Relaxed structures: NaSrTa2O6

Biaxial strain was applied to NaSrTa2O6 in the (001) plane. Positive strain is tensile. Indices refer to the conventional cell of the ordered crystal (Cmmm). On the tetragonal axes of the simpler crystal in which Na and Sr aren't told apart, (001) is of the type {001}. The atoms and the rest of the lattice relaxed, so that the only stress is the imposed one.

NaSrTa2O6 (Cmmm), relaxed in LDA (VASP):
{"group": "Cmmm", "cell": {"a": 7.835, "b": 7.859, "c": 3.985}, "sites": [["Na", "2c", 0, 0.5, 0.5], ["O", "4f", 0.25, 0.25, 0.5], ["O", "4g", 0.2161, 0.5, 0], ["O", "4i", 0, 0.208, 0], ["Sr", "2d", 0, 0, 0.5], ["Ta", "4e", 0.25, 0.25, 0]]}

NaSrTa2O6 (Cmmm), relaxed in LAK (VASP):
{"group": "Cmmm", "cell": {"a": 7.974, "b": 7.995, "c": 4.041}, "sites": [["Na", "2c", 0, 0.5, 0.5], ["O", "4f", 0.25, 0.25, 0.5], ["O", "4g", 0.2228, 0.5, 0], ["O", "4i", 0, 0.2143, 0], ["Sr", "2d", 0, 0, 0.5], ["Ta", "4e", 0.25, 0.25, 0]]}

NaSrTa2O6 (Cmmm), -2% biaxial strain in the (001) plane, relaxed in LDA (VASP):
{"group": "Cmmm", "cell": {"a": 7.679, "b": 7.702, "c": 4.025}, "sites": [["Na", "2c", 0, 0.5, 0.5], ["O", "4f", 0.25, 0.25, 0.5], ["O", "4g", 0.199, 0.5, 0], ["O", "4i", 0, 0.1937, 0], ["Sr", "2d", 0, 0, 0.5], ["Ta", "4e", 0.25, 0.25, 0]]}

NaSrTa2O6 (Cmmm), -2% biaxial strain in the (001) plane, relaxed in LAK (VASP):
{"group": "Cmmm", "cell": {"a": 7.816, "b": 7.836, "c": 4.086}, "sites": [["Na", "2c", 0, 0.5, 0.5], ["O", "4f", 0.25, 0.25, 0.5], ["O", "4g", 0.2056, 0.5, 0], ["O", "4i", 0, 0.1998, 0], ["Sr", "2d", 0, 0, 0.5], ["Ta", "4e", 0.25, 0.25, 0]]}

NaSrTa2O6 (Cmmm), -2% biaxial strain in the (001) plane, relaxed in PBEsol (SIESTA):
{"group": "Cmmm", "cell": {"a": 7.755, "b": 7.771, "c": 4.035}, "sites": [["Na", "2c", 0, 0.5, 0.5], ["O", "4f", 0.25, 0.25, 0.5], ["O", "4g", 0.2072, 0.5, 0], ["O", "4i", 0, 0.2006, 0], ["Sr", "2d", 0, 0, 0.5], ["Ta", "4e", 0.25, 0.25, 0]]}

NaSrTa2O6 (Cmmm), -1% biaxial strain in the (001) plane, relaxed in LDA (VASP):
{"group": "Cmmm", "cell": {"a": 7.757, "b": 7.78, "c": 4.005}, "sites": [["Na", "2c", 0, 0.5, 0.5], ["O", "4f", 0.25, 0.25, 0.5], ["O", "4g", 0.2069, 0.5, 0], ["O", "4i", 0, 0.2004, 0], ["Sr", "2d", 0, 0, 0.5], ["Ta", "4e", 0.25, 0.25, 0]]}

NaSrTa2O6 (Cmmm), -1% biaxial strain in the (001) plane, relaxed in LAK (VASP):
{"group": "Cmmm", "cell": {"a": 7.895, "b": 7.916, "c": 4.062}, "sites": [["Na", "2c", 0, 0.5, 0.5], ["O", "4f", 0.25, 0.25, 0.5], ["O", "4g", 0.2136, 0.5, 0], ["O", "4i", 0, 0.2065, 0], ["Sr", "2d", 0, 0, 0.5], ["Ta", "4e", 0.25, 0.25, 0]]}

NaSrTa2O6 (Cmmm), -1% biaxial strain in the (001) plane, relaxed in PBEsol (SIESTA):
{"group": "Cmmm", "cell": {"a": 7.834, "b": 7.85, "c": 4.013}, "sites": [["Na", "2c", 0, 0.5, 0.5], ["O", "4f", 0.25, 0.25, 0.5], ["O", "4g", 0.2167, 0.5, 0], ["O", "4i", 0, 0.2088, 0], ["Sr", "2d", 0, 0, 0.5], ["Ta", "4e", 0.25, 0.25, 0]]}

NaSrTa2O6 (Cmmm), +1% biaxial strain in the (001) plane, relaxed in LDA (VASP):
{"group": "Cmmm", "cell": {"a": 7.914, "b": 7.937, "c": 3.967}, "sites": [["Na", "2c", 0, 0.5, 0.5], ["O", "4f", 0.25, 0.25, 0.5], ["O", "4g", 0.2267, 0.5, 0], ["O", "4i", 0, 0.2172, 0], ["Sr", "2d", 0, 0, 0.5], ["Ta", "4e", 0.25, 0.25, 0]]}

NaSrTa2O6 (Cmmm), +1% biaxial strain in the (001) plane, relaxed in LAK (VASP):
{"group": "Cmmm", "cell": {"a": 8.055, "b": 8.076, "c": 4.021}, "sites": [["Na", "2c", 0, 0.5, 0.5], ["O", "4f", 0.25, 0.25, 0.5], ["O", "4g", 0.2359, 0.5, 0], ["O", "4i", 0, 0.226, 0], ["Sr", "2d", 0, 0, 0.5], ["Ta", "4e", 0.25, 0.25, 0]]}

NaSrTa2O6 (Cmmm), +2% biaxial strain in the (001) plane, relaxed in LDA (VASP):
{"group": "Cmmm", "cell": {"a": 7.992, "b": 8.016, "c": 3.95}, "sites": [["Na", "2c", 0, 0.5, 0.5], ["O", "4f", 0.25, 0.25, 0.5], ["O", "4g", 0.2413, 0.5, 0], ["O", "4i", 0, 0.2304, 0], ["Sr", "2d", 0, 0, 0.5], ["Ta", "4e", 0.25, 0.25, 0]]}

NaSrTa2O6 (Cmmm), +2% biaxial strain in the (001) plane, other dimensions held, relaxed in LDA (VASP):
{"group": "Cmmm", "cell": {"a": 7.992, "b": 8.016, "c": 3.985}, "sites": [["Na", "2c", 0, 0.5, 0.5], ["O", "4f", 0.25, 0.25, 0.5], ["O", "4g", 0.2405, 0.5, 0], ["O", "4i", 0, 0.2296, 0], ["Sr", "2d", 0, 0, 0.5], ["Ta", "4e", 0.25, 0.25, 0]]}

NaSrTa2O6 (Cmmm), +2% biaxial strain in the (001) plane, other dimensions held, relaxed in LAK (VASP):
{"group": "Cmmm", "cell": {"a": 8.135, "b": 8.156, "c": 4.041}, "sites": [["Na", "2c", 0, 0.5, 0.5], ["O", "4f", 0.25, 0.25, 0.5], ["O", "4g", 0.2494, 0.5, 0], ["O", "4i", 0, 0.2382, 0], ["Sr", "2d", 0, 0, 0.5], ["Ta", "4e", 0.25, 0.25, 0]]}
